Relaxed structures: GeSi5C5Sn

In GeSi5C5Sn, every Si atom was replaced by Ti or Pb. Each began in the structure of GeSi5C5Sn, and the atoms and the lattice relaxed within its symmetry.

GeSi5C5Sn (Cm), relaxed in LDA (CP2K):
{"group": "Cm", "cell": {"a": 5.613, "b": 9.856, "c": 5.656, "beta": 109.53}, "sites": [["C", "2a", 0.3428, 0.5, 0.5351], ["C", "4b", 0.3294, 0.1735, 0.494], ["C", "4b", 0.3414, 0.318, 0.9906], ["Ge", "2a", 0.3077, 0, 0.9964], ["Si", "2a", 0.1993, 0, 0.5855], ["Si", "4b", 0.193, 0.1899, 0.1335], ["Si", "4b", 0.2109, 0.3308, 0.63], ["Sn", "2a", 0.2508, 0.5, 0.1368]]}

GeTi5C5Sn (Cm), relaxed in LDA (CP2K):
{"group": "Cm", "cell": {"a": 5.55, "b": 9.543, "c": 5.436, "beta": 109.68}, "sites": [["C", "2a", 0.3997, 0.5, 0.5494], ["C", "4b", 0.3836, 0.1694, 0.56], ["C", "4b", 0.404, 0.3242, 0.0697], ["Ge", "2a", 0.3866, 0, 0.0651], ["Sn", "2a", 0.1787, 0.5, 0.8], ["Ti", "2a", 0.1262, 0, 0.3384], ["Ti", "4b", 0.1206, 0.185, 0.8007], ["Ti", "4b", 0.1712, 0.3175, 0.3182]]}

GePb5C5Sn (Cm), relaxed in LDA (CP2K):
{"group": "Cm", "cell": {"a": 6.482, "b": 11.207, "c": 6.447, "beta": 109.25}, "sites": [["C", "2a", 0.3332, 0.5, 0.4895], ["C", "4b", 0.3309, 0.34, 0.0032], ["C", "4b", 0.3329, 0.1727, 0.4998], ["Ge", "2a", 0.3393, 0, 0.0064], ["Pb", "2a", 0.2011, 0, 0.5937], ["Pb", "4b", 0.1936, 0.1863, 0.1321], ["Pb", "4b", 0.209, 0.3359, 0.6275], ["Sn", "2a", 0.2436, 0.5, 0.1353]]}
